Relaxed structures: Co2MnGa

In Co2MnGa, one Ga atom in 8 was replaced by Nb, W or Ir. All runs used one cell of 32 atoms, in which the atoms and the lattice relaxed.

Nb substituting for Ga in Co2MnGa (Fm-3m), 1 in 8, spin-polarized, relaxed in r2SCAN:
{"group": "Fm-3m", "cell": {"a": 11.438}, "sites": [["Co", "32f", 0.1251, 0.1251, 0.3749], ["Co", "32f", 0.1252, 0.1252, 0.1252], ["Ga", "4a", 0, 0, 0], ["Ga", "24d", 0, 0.25, 0.25], ["Mn", "8c", 0.25, 0.25, 0.25], ["Mn", "24e", 0, 0, 0.2466], ["Nb", "4b", 0, 0, 0.5]]}

Nb substituting for Ga in Co2MnGa (Fm-3m), 1 in 8, spin-polarized, relaxed in PBEsol:
{"group": "Fm-3m", "cell": {"a": 11.333}, "sites": [["Co", "32f", 0.1252, 0.1252, 0.3748], ["Co", "32f", 0.1254, 0.1254, 0.1254], ["Ga", "4a", 0, 0, 0], ["Ga", "24d", 0, 0.25, 0.25], ["Mn", "8c", 0.25, 0.25, 0.25], ["Mn", "24e", 0, 0, 0.2468], ["Nb", "4b", 0, 0, 0.5]]}

Nb substituting for Ga in Co2MnGa (Fm-3m), 1 in 8, spin-polarized, relaxed in r2SCAN+rVV10:
{"group": "Fm-3m", "cell": {"a": 11.397}, "sites": [["Co", "32f", 0.1251, 0.1251, 0.3749], ["Co", "32f", 0.1252, 0.1252, 0.1252], ["Ga", "4a", 0, 0, 0], ["Ga", "24d", 0, 0.25, 0.25], ["Mn", "8c", 0.25, 0.25, 0.25], ["Mn", "24e", 0, 0, 0.2466], ["Nb", "4b", 0, 0, 0.5]]}

W substituting for Ga in Co2MnGa (Fm-3m), 1 in 8, spin-polarized, relaxed in r2SCAN:
{"group": "Fm-3m", "cell": {"a": 11.416}, "sites": [["Co", "32f", 0.1237, 0.1237, 0.3763], ["Co", "32f", 0.1252, 0.1252, 0.1252], ["Ga", "4a", 0, 0, 0], ["Ga", "24d", 0, 0.25, 0.25], ["Mn", "8c", 0.25, 0.25, 0.25], ["Mn", "24e", 0, 0, 0.247], ["W", "4b", 0, 0, 0.5]]}

W substituting for Ga in Co2MnGa (Fm-3m), 1 in 8, spin-polarized, relaxed in PBEsol:
{"group": "Fm-3m", "cell": {"a": 11.322}, "sites": [["Co", "32f", 0.124, 0.124, 0.376], ["Co", "32f", 0.1254, 0.1254, 0.1254], ["Ga", "4a", 0, 0, 0], ["Ga", "24d", 0, 0.25, 0.25], ["Mn", "8c", 0.25, 0.25, 0.25], ["Mn", "24e", 0, 0, 0.2471], ["W", "4b", 0, 0, 0.5]]}

W substituting for Ga in Co2MnGa (Fm-3m), 1 in 8, spin-polarized, relaxed in r2SCAN+rVV10:
{"group": "Fm-3m", "cell": {"a": 11.376}, "sites": [["Co", "32f", 0.1238, 0.1238, 0.3762], ["Co", "32f", 0.1253, 0.1253, 0.1253], ["Ga", "4a", 0, 0, 0], ["Ga", "24d", 0, 0.25, 0.25], ["Mn", "8c", 0.25, 0.25, 0.25], ["Mn", "24e", 0, 0, 0.247], ["W", "4b", 0, 0, 0.5]]}

Ir substituting for Ga in Co2MnGa (Fm-3m), 1 in 8, spin-polarized, relaxed in r2SCAN:
{"group": "Fm-3m", "cell": {"a": 11.432}, "sites": [["Co", "32f", 0.1243, 0.1243, 0.3757], ["Co", "32f", 0.1254, 0.1254, 0.1254], ["Ga", "4a", 0, 0, 0], ["Ga", "24d", 0, 0.25, 0.25], ["Ir", "4b", 0, 0, 0.5], ["Mn", "8c", 0.25, 0.25, 0.25], ["Mn", "24e", 0, 0, 0.2474]]}

Ir substituting for Ga in Co2MnGa (Fm-3m), 1 in 8, spin-polarized, relaxed in PBEsol:
{"group": "Fm-3m", "cell": {"a": 11.309}, "sites": [["Co", "32f", 0.1251, 0.1251, 0.1251], ["Co", "32f", 0.1253, 0.1253, 0.3747], ["Ga", "4a", 0, 0, 0], ["Ga", "24d", 0, 0.25, 0.25], ["Ir", "4b", 0, 0, 0.5], ["Mn", "8c", 0.25, 0.25, 0.25], ["Mn", "24e", 0, 0, 0.2492]]}

Ir substituting for Ga in Co2MnGa (Fm-3m), 1 in 8, spin-polarized, relaxed in r2SCAN+rVV10:
{"group": "Fm-3m", "cell": {"a": 11.389}, "sites": [["Co", "32f", 0.1243, 0.1243, 0.3757], ["Co", "32f", 0.1254, 0.1254, 0.1254], ["Ga", "4a", 0, 0, 0], ["Ga", "24d", 0, 0.25, 0.25], ["Ir", "4b", 0, 0, 0.5], ["Mn", "8c", 0.25, 0.25, 0.25], ["Mn", "24e", 0, 0, 0.2473]]}
